Cr3Fe3Ga2 (Pmmm)

This crystal was derived from Mn3Fe3Ga2 (Pmmm) by replacing Mn by Cr.

Method
VASP relaxed the cell in PBEsol, with PBE PAW potentials (Cr_pv, Fe, Ga_d), a 500 eV cutoff, Gaussian smearing of 0.1 eV. A copy was also relaxed with the machine-learned potential MACE-MPA-0.

Computing times, on virtual CPUs of a shared Intel Xeon server
Method | k-points | One run
PBEsol (VASP) | 11×10×5 | not given
r2SCAN (VASP) | 11×10×5 | not given
MACE-MPA-0 | n/a | under 1 s on 1 CPU
PBEsol+DMFT (w2dynamics) | 12×10×4 | 13 min on 16 CPUs
One run is the wall time to compute the 8-atom cell from scratch, at fixed geometry with those k-points, plus any analysis of its bands, orbitals and charges, which differs between methods. DMFT's k-points and times are for primitive cells, which can have fewer atoms, and one run covers its bands and all the iterations of its loop.

The cell's proportions changed by 41% as it relaxed. Bulk Cr3Fe3Ga2 was computed with parallel spins. At its relaxed geometry under PBEsol, one antiparallel start ends within 15 meV per magnetic atom, so the true order is left open.

Structure
Orthorhombic, Pmmm (No. 47), with a = 3.079 Å, b = 3.930 Å, c = 7.685 Å
Cr 1a (0, 0, 0), 2s (1/2, 0, 0.242)
Fe 1c (0, 0, 1/2), 1f (1/2, 1/2, 0), 1h (1/2, 1/2, 1/2)
Ga 2r (0, 1/2, 0.251)

Stability
At 0 K, MACE-MPA-0 finds no imaginary vibration in a supercell of 64 atoms.

Properties
Property | Method and value
Formation energy (eV/atom) | MACE-MPA-0 gives 0.046
Volume per atom (Å³) | MACE-MPA-0 gives 12.51
Bulk modulus (GPa) | MACE-MPA-0 gives 143

LDA in the program GPAW has no result, as it didn't converge within the allowed steps. Dynamical mean-field theory (PBEsol+DMFT in w2dynamics; U = 4.5 eV and J = 0.7 eV on Cr d; U = 6.6 eV and J = 0.82 eV on Fe d) describes the paramagnet at 600 K. Such results depend on U and J. The paramagnet is a metal whose carriers scatter off the localised d electrons of Fe, so no mass enhancement is given. It has unscreened d moments of up to 2.1 μB.